Relaxed structures: Ta5Fe

In Ta5Fe, the spins of the Fe atoms were started parallel, alternating in sign from one plane of Fe to the next, or absent. Indices refer to the conventional cell of the ordered crystal (Cmmm). On the cubic axes of the simpler crystal in which Fe and Ta aren't told apart, (001) is of the type {100}, (010) is of the type {110} and (110) is of the type {210}. The atoms, the lattice and the sizes of the moments relaxed in each state.

Ta5Fe (Cmmm), spins ferromagnetic, relaxed in r2SCAN (VASP):
{"group": "Cmmm", "cell": {"a": 4.647, "b": 13.433, "c": 3.249}, "sites": [["Fe", "2c", 0, 0.5, 0.5], ["Ta", "2a", 0, 0, 0], ["Ta", "4i", 0, 0.3426, 0], ["Ta", "4j", 0, 0.1678, 0.5]]}

Ta5Fe (Cmmm), spins ferromagnetic, relaxed in PBEsol (VASP):
{"group": "Cmmm", "cell": {"a": 4.598, "b": 13.352, "c": 3.198}, "sites": [["Fe", "2c", 0, 0.5, 0.5], ["Ta", "2a", 0, 0, 0], ["Ta", "4i", 0, 0.343, 0], ["Ta", "4j", 0, 0.1671, 0.5]]}

Ta5Fe (Cmmm), spins alternating (001) planes, relaxed in r2SCAN (VASP):
{"group": "Cmmm", "cell": {"a": 4.637, "b": 13.482, "c": 3.234}, "sites": [["Fe", "2c", 0, 0.5, 0.5], ["Ta", "2a", 0, 0, 0], ["Ta", "4i", 0, 0.342, 0], ["Ta", "4j", 0, 0.1679, 0.5]]}

Ta5Fe (Cmmm), spins alternating (001) planes, relaxed in PBEsol (VASP):
{"group": "Cmmm", "cell": {"a": 4.588, "b": 13.345, "c": 3.205}, "sites": [["Fe", "2c", 0, 0.5, 0.5], ["Ta", "2a", 0, 0, 0], ["Ta", "4i", 0, 0.3429, 0], ["Ta", "4j", 0, 0.1672, 0.5]]}

Ta5Fe (Cmmm), spins alternating (010) planes, relaxed in r2SCAN (VASP):
{"group": "Cmmm", "cell": {"a": 4.624, "b": 13.451, "c": 3.259}, "sites": [["Fe", "2c", 0, 0.5, 0.5], ["Ta", "2a", 0, 0, 0], ["Ta", "4i", 0, 0.3419, 0], ["Ta", "4j", 0, 0.1676, 0.5]]}

Ta5Fe (Cmmm), spins alternating (010) planes, relaxed in PBEsol (VASP):
{"group": "Cmmm", "cell": {"a": 4.589, "b": 13.335, "c": 3.208}, "sites": [["Fe", "2c", 0, 0.5, 0.5], ["Ta", "2a", 0, 0, 0], ["Ta", "4i", 0, 0.3429, 0], ["Ta", "4j", 0, 0.1673, 0.5]]}

Ta5Fe (started in Cmmm), spins alternating (110) planes, relaxed in r2SCAN (VASP):
{"group": "P2/m", "cell": {"a": 4.639, "b": 3.249, "c": 7.11, "beta": 108.97}, "sites": [["Fe", "1e", 0.5, 0.5, 0], ["Ta", "1a", 0, 0, 0], ["Ta", "2m", 0.3419, 0, 0.6835], ["Ta", "2n", 0.1677, 0.5, 0.3351]]}

Ta5Fe (started in Cmmm), spins alternating (110) planes, relaxed in PBEsol (VASP):
{"group": "P2/m", "cell": {"a": 4.598, "b": 3.2, "c": 7.058, "beta": 108.98}, "sites": [["Fe", "1e", 0.5, 0.5, 0], ["Ta", "1a", 0, 0, 0], ["Ta", "2m", 0.3428, 0, 0.6857], ["Ta", "2n", 0.1673, 0.5, 0.3343]]}

Ta5Fe (Cmmm), no spin, relaxed in r2SCAN (VASP):
{"group": "Cmmm", "cell": {"a": 4.64, "b": 13.48, "c": 3.21}, "sites": [["Fe", "2c", 0, 0.5, 0.5], ["Ta", "2a", 0, 0, 0], ["Ta", "4i", 0, 0.3431, 0], ["Ta", "4j", 0, 0.1672, 0.5]]}

Ta5Fe (Cmmm), no spin, relaxed in PBEsol (VASP):
{"group": "Cmmm", "cell": {"a": 4.598, "b": 13.355, "c": 3.196}, "sites": [["Fe", "2c", 0, 0.5, 0.5], ["Ta", "2a", 0, 0, 0], ["Ta", "4i", 0, 0.343, 0], ["Ta", "4j", 0, 0.167, 0.5]]}
